Cubic V12Al3Sn from first principles

This crystal was built from V3Sn (Pm-3n) by replacing 75% of the Sn by Al in an ordered pattern.

We optimised the atoms and lattice with plane-wave r2SCAN in our DFT code, keeping the symmetry. For comparison we relaxed it with the hybrid HSE06 (our DFT code), PBEsol (our DFT code) and the machine-learned potential SevenNet-l3i5.

Computing times, on virtual CPUs of a shared Intel Xeon server
Method | k-points | One run
r2SCAN (our DFT code) | 6×6×6 | 46 s on 1 CPU
r2SCAN (VASP) | 6×6×6 | not given
PBEsol (our DFT code) | 6×6×6 | 36 s on 1 CPU
OFR2 (VASP) | 6×6×6 | not given
r2SCAN (our DFT code, second run) | 6×6×6 | 55 s on 1 CPU
HISS (our DFT code) | 6×6×6 | 93 s on 12 CPUs
HSE06 (our DFT code) | 6×6×6 | 68 s on 12 CPUs
SevenNet-l3i5 | n/a | under 1 s on 1 CPU
One run is the wall time to compute the 16-atom cell from scratch, at fixed geometry with those k-points, plus any analysis of its bands, orbitals and charges, which differs between methods.

HSE06 tends to make a metal's bands too wide and its moments too large, so a GGA is often nearer to measurement. The density of states is a broadened average over interpolated bands, and can be 20% or more from the value at the Fermi level itself.

Formation energy (eV/atom): r2SCAN gives −0.152, HSE06 gives −0.171, PBEsol gives −0.128, SevenNet-l3i5 gives −0.133
Volume per atom (Å³): r2SCAN gives 14.06, HSE06 gives 13.92, PBEsol gives 13.77, SevenNet-l3i5 gives 14.38
Density of states within 0.4 eV of E_F (states/eV per atom): r2SCAN gives 1.32, HSE06 gives 0.89, PBEsol gives 1.39

It has no band gap in r2SCAN, and the states at the Fermi level are mainly V d. It has none in HISS or HSE06 either.

At 0 K, PBEsol finds it unstable against strain.

{"space_group": "Fm-3 (No. 202)", "abc_angstrom": [9.654, 9.654, 9.654], "angles": [90, 90, 90], "sites": [["V", "48h", 0, 0.1264, 0.2403], ["Al", "8c", 0.25, 0.25, 0.25], ["Al", "4a", 0, 0, 0], ["Sn", "4b", 0, 0, 0.5]]}